Relaxed structures: Fe3Co4Ga

In Fe3Co4Ga, every Fe atom was replaced by Mn, Ni or Ru. Each began in the structure of Fe3Co4Ga, and the atoms and the lattice relaxed within its symmetry.

Ru3Co4Ga (P4/mmm), held on the lattice of Fe3Co4Ga, spin-polarized, relaxed in PBEsol (VASP):
{"group": "P4/mmm", "cell": {"a": 3.971, "c": 5.632}, "sites": [["Co", "4i", 0, 0.5, 0.2602], ["Ga", "1d", 0.5, 0.5, 0.5], ["Ru", "1a", 0, 0, 0], ["Ru", "1b", 0, 0, 0.5], ["Ru", "1c", 0.5, 0.5, 0]]}
